Computed properties of BaMgAuZn (R3m)

This crystal was modelled from BaMgAgZn (R3m) by replacing Ag by Au.

Method
The geometry is from r2SCAN (our DFT code, 500 eV cutoff) under symmetry constraints. Values from PBEsol (our DFT code) follow a separate relaxation.

Computing times, on virtual CPUs of a shared AMD EPYC server
Method | k-points | One run
r2SCAN (our DFT code) | 9×9×9 | 55 s on 1 CPU
PBEsol (our DFT code) | 9×9×9 | 54 s on 1 CPU
MS2 (GPAW) | 9×9×9 | not given
MN15-L (VASP) | 9×9×9 | not given
HSE06 (our DFT code) | 7×7×7 | 52 s on 4 CPUs
HSE12 (our DFT code) | 7×7×7 | 57 s on 4 CPUs
One run is the wall time to compute the 4-atom cell from scratch, at fixed geometry with those k-points, plus any analysis of its bands, orbitals and charges, which differs between methods.

The plasma energy is the unscreened one, from the bands' slopes on the Fermi surface, which was sampled on a fine grid of its own, and not on the k-mesh. It is not the plasmon's energy, which is shifted by transitions between bands. Among metals that have been measured, Drude fits to optical data mostly come within 10% of such values for simple and noble metals. They are up to about 40% lower for transition metals and their compounds, and lower still for strongly correlated ones. The mean over directions is a root mean square. Spin-orbit coupling can matter with Au: in tests on metals with 5d elements, it lowered the plasma energy by 5% typically and 17% at most. The resistivity is only the part that phonons cause in a perfect, ordered crystal, by the Boltzmann equation with harmonic phonons and no thermal expansion. In tests, half of 74 compounds measured 1.1 to 2 times r2SCAN's value, or 1.2 to 2.1 times PBEsol's, in part from their defects. A quarter measured more, carbides often several times as much, and a few about a third less than was computed. Spin-orbit coupling is left out, and can matter with Au: in tests with Ta, W, Re, Ir and Pt, leaving it out put the resistivity 4 to 36% low. The mean over directions is the inverse of the mean conductivity, and is near a polycrystal's value.

Structure
The crystal is trigonal (R3m). Its primitive cell in extended XYZ format, in Å:
4
Lattice="-2.3444 4.0607 0 2.3444 4.0607 0 -2.3444 -1.3536 -5.7689" pbc="T T T"
Mg 0 5.414 -2.784
Zn -2.344 4.061 -3.359
Au 0 2.707 -2.498
Ba -2.344 4.061 -0.025

Stability
At 0 K, r2SCAN finds no imaginary vibration in a supercell of 256 atoms.

Properties
Property | Method and value
Formation energy (eV/atom) | r2SCAN gives −0.464, PBEsol gives −0.415
Volume per atom (Å³) | r2SCAN gives 27.46, PBEsol gives 26.46
Resistivity from phonons at 300 K (mean over directions), in μΩ cm | r2SCAN gives 23.9, PBEsol gives 21.8
Drude plasma energy (mean over directions), in eV | r2SCAN gives 4.77, PBEsol gives 4.79

It has no band gap in r2SCAN. It has none in HSE06 or HSE12 either. Local-orbital PBEsol in the program CP2K has no result, as it failed a test of convergence.